Relaxed structures: NbVAsP

Films of NbVAsP with (100) faces were cut to different thicknesses. Each has the bulk's composition, and bare surfaces. Indices refer to the conventional cell of the ordered crystal (Imm2). The in-plane lattice was held at the bulk's, and all atoms relaxed.

The (100) surface of NbVAsP (Imm2), 5.0 Å film, relaxed in PBE (GPAW):
12
Lattice="11.2985 0 0 0 3.3374 0 0 0 16.3233" pbc="T T F"
As 1.159 0 6.194
P 3.288 1.669 6.324
Nb 5.132 0 6.797
V 8.73 1.669 7.061
V 3.004 0 8.162
P 9.919 0 8.162
Nb 0.415 1.669 8.162
As 6.582 1.669 8.162
V 8.73 1.669 9.263
Nb 5.132 0 9.527
P 3.288 1.669 9.999
As 1.159 0 10.13

The (100) surface of NbVAsP (Imm2), 6.6 Å film, relaxed in PBE (GPAW):
16
Lattice="11.2985 0 0 0 3.3374 0 0 0 17.985" pbc="T T F"
As 1.202 0 6.211
Nb 5.759 0 6.721
P 3.957 1.669 6.66
V 8.192 1.669 6.836
Nb 11.166 1.669 7.824
V 2.937 0 8.032
P 9.242 0 8.108
As 6.535 1.669 8.513
As 0.886 0 9.472
P 3.593 1.669 9.877
V 8.586 1.669 9.953
Nb 5.517 0 10.161
V 2.542 0 11.149
P 9.607 0 11.325
Nb 0.11 1.669 11.264
As 6.851 1.669 11.774

The (100) surface of NbVAsP (Imm2), 8.3 Å film, relaxed in PBE (GPAW):
20
Lattice="11.2985 0 0 0 3.3374 0 0 0 19.6466" pbc="T T F"
As 1.118 0 6.319
Nb 5.655 0 6.54
P 3.862 1.669 6.684
V 8.432 1.669 6.799
V 2.856 0 8.128
Nb 11.277 1.669 8.085
P 9.361 0 8.168
As 6.587 1.669 8.238
As 0.961 0 9.823
Nb 5.438 0 9.823
P 3.583 1.669 9.823
V 8.548 1.669 9.823
As 6.587 1.669 11.409
V 2.856 0 11.519
P 9.361 0 11.479
Nb 11.277 1.669 11.561
V 8.432 1.669 12.848
P 3.862 1.669 12.962
Nb 5.655 0 13.107
As 1.118 0 13.328

The (100) surface of NbVAsP (Imm2), 10.0 Å film, relaxed in PBE (GPAW):
24
Lattice="11.2985 0 0 0 3.3374 0 0 0 21.3083" pbc="T T F"
As 1.175 0 6.276
Nb 5.744 0 6.592
P 3.939 1.669 6.665
V 8.341 1.669 6.824
Nb 11.25 1.669 7.967
V 2.913 0 8.076
P 9.32 0 8.179
As 6.56 1.669 8.341
As 0.971 0 9.688
P 3.623 1.669 9.821
V 8.505 1.669 9.902
Nb 5.495 0 9.971
Nb 11.144 1.669 11.338
V 2.856 0 11.406
P 9.272 0 11.487
As 6.62 1.669 11.62
As 0.911 0 12.967
P 3.671 1.669 13.13
V 8.562 1.669 13.232
Nb 5.601 0 13.342
V 2.692 0 14.485
P 9.588 0 14.644
Nb 0.095 1.669 14.716
As 6.824 1.669 15.032
